Relaxed structures: SnGe

The crystal structure of SnGe was changed from wurtzite to zinc blende or NiAs type. The composition was held, and the atoms and the lattice relaxed within each structure's symmetry.

SnGe (P63mc), relaxed in PBEsol (VASP):
{"group": "P6_3mc", "cell": {"a": 4.31, "c": 7.085}, "sites": [["Ge", "2b", "1/3", "2/3", 0.5626], ["Sn", "2b", "1/3", "2/3", 0.9374]]}

SnGe (P63mc), relaxed in rev-vdW-DF2 (CP2K):
{"group": "P6_3mc", "cell": {"a": 4.392, "c": 7.237}, "sites": [["Ge", "2b", "1/3", "2/3", 0.5628], ["Sn", "2b", "1/3", "2/3", 0.9372]]}

SnGe (F-43m), relaxed in rev-vdW-DF2 (CP2K):
{"group": "F-43m", "cell": {"a": 6.235}, "sites": [["Ge", "4d", 0.25, 0.25, 0.75], ["Sn", "4a", 0, 0, 0]]}

SnGe (P63/mmc), relaxed in rev-vdW-DF2 (CP2K) (doubtful: it relaxed to a cell whose proportions differ from the given one's by over 8%):
{"group": "P6_3/mmc", "cell": {"a": 3.981, "c": 7.458}, "sites": [["Ge", "2c", "1/3", "2/3", 0.25], ["Sn", "2a", 0, 0, 0]]}
